Tetragonal Mn2Ni12AlCd from first principles

This crystal was modelled from MnNi6Zn (P4/mmm) by replacing Zn by Cd, then replacing 50% of the Cd by Al in an ordered pattern.

Method
We optimised the atoms and lattice with plane-wave r2SCAN in VASP, keeping the symmetry. For comparison we relaxed it with PBEsol (VASP) and the machine-learned potential MACE-MPA-0.

Computing times, on virtual CPUs of a shared Intel Xeon server
Method | k-points | One run
r2SCAN (VASP) | 6×6×6 | not given
PBEsol (VASP) | 6×6×6 | not given
MGGAC (VASP) | 6×6×6 | not given
MACE-MPA-0 | n/a | under 1 s on 1 CPU
PBEsol+DMFT (w2dynamics) | 6×6×6 | 14 min on 16 CPUs
One run is the wall time to compute the 16-atom cell from scratch, at fixed geometry with those k-points, plus any analysis of its bands, orbitals and charges, which differs between methods. DMFT's k-points and times are for primitive cells, which can have fewer atoms, and one run covers its bands and all the iterations of its loop.

r2SCAN tends to overstate a metal's moments. The formation energy's elemental references include antiferromagnetic fcc Mn. The density of states is a broadened average over interpolated bands, and can be 20% or more from the value at the Fermi level itself. Bulk Mn2Ni12AlCd was computed with parallel spins. At its relaxed geometry under PBEsol, one antiparallel start ends about 30 meV per magnetic atom higher, and no other order was tried. That test may not hold for r2SCAN, which finds much larger moments.

Properties
Formation energy (eV/atom): r2SCAN gives −0.159, PBEsol gives −0.120, MACE-MPA-0 gives −0.132
Spin moment per atom (μB): r2SCAN gives 0.80, PBEsol gives 0.64
Volume per atom (Å³): r2SCAN gives 11.49, PBEsol gives 11.20, MACE-MPA-0 gives 11.78
Bulk modulus (GPa): MACE-MPA-0 gives 170
Density of states within 0.4 eV of E_F (states/eV per atom): r2SCAN gives 0.70, PBEsol gives 1.16

It has no band gap in r2SCAN, and the states at the Fermi level are mainly Ni d. Dynamical mean-field theory (PBEsol+DMFT in w2dynamics; U = 6 eV and J = 0.76 eV on Mn d; U = 8.5 eV and J = 0.93 eV on Ni d) describes the paramagnet at 600 K. Such results depend on U and J. The paramagnet is a metal whose carriers scatter off the localised d electrons of Mn, so no mass enhancement is given. It has unscreened d moments of up to 3.4 μB.

Stability
At 0 K, MACE-MPA-0 finds no imaginary vibration at the zone centre. Its r2SCAN energy of mixing from MnNi6Cd and MnNi6Al in the P4/mmm structure is +4 meV/atom.

Structure
The crystal is tetragonal, I4/mmm (No. 139), with a = 7.160 Å, c = 7.175 Å. Its sites are Mn 4c (0, 1/2, 0); Ni 8h (0.244, 0.244, 0), 16n (0, 0.254, 0.245); Al 2a (0, 0, 0); Cd 2b (0, 0, 1/2).